Computed properties of Ga2Al2B3As7 (I-4m2)

The starting structure is that of AlAs (F-43m), with 3/7 of the Al replaced by B and 2/7 of the Al replaced by Ga in one ordered arrangement.

Method
Structure relaxed by PBEsol in the program VASP. Relaxed separately: the machine-learned potential PET-MAD-S 1.6.

Computing times, on virtual CPUs of a shared server
Method | k-points | One run
PBEsol (VASP) | 6×6×6 | 4.7 min on 1 CPU
revTPSS (VASP) | 6×6×6 | 31 min on 2 CPUs
PET-MAD-S 1.6 | n/a | under 1 s on 1 CPU
One run is the wall time to compute the 14-atom cell from scratch, at fixed geometry with those k-points, plus any analysis of its bands, orbitals and charges, which differs between methods.

The hardness isn't simulated, but is estimated as 0.151 times the shear modulus, by Teter's empirical rule. In tests on known covalent crystals, that was typically within 20% of the measured hardness, and at times 50% off. It leaves out the hardening of real samples by alloying, dopants and other defects.

Structure
The crystal is tetragonal, I-4m2 (No. 119), with a = 3.699 Å, c = 38.050 Å. Its sites are B 2a (0, 0, 0), 4e (0, 0, 0.1393); Al 4e (0, 0, 0.2900); Ga 4e (0, 0, 0.4303); As 4f (0, 1/2, 0.0297), 4f (1/2, 0, 0.1096), 4f (0, 1/2, 0.1692), 2d (1/2, 0, 1/4). Al has 4 As at 2.40 to 2.41 Å; Ga has 4 As at 2.39 Å; B has 4 As at 2.17 Å.

Properties
Property | Method and value
Band gap (eV) | PBEsol gives 0.56
Formation energy (eV/atom) | PBEsol gives −0.036, PET-MAD-S 1.6 gives −0.160
Volume per atom (Å³) | PBEsol gives 18.59, PET-MAD-S 1.6 gives 18.66
Bulk modulus (GPa) | PBEsol gives 92, PET-MAD-S 1.6 gives 87
Vickers hardness estimate (GPa) | PBEsol gives 8.8, PET-MAD-S 1.6 gives 9.4
Harmonic-mean electron mass (m_e) | PBEsol gives 0.298
Harmonic-mean hole mass (m_e) | PBEsol gives 0.19

In PBEsol the gap is direct; the valence edge is mainly As p; the conduction edge is mainly B p and As s.

Stability
At 0 K, PBEsol finds no imaginary vibration at the zone centre.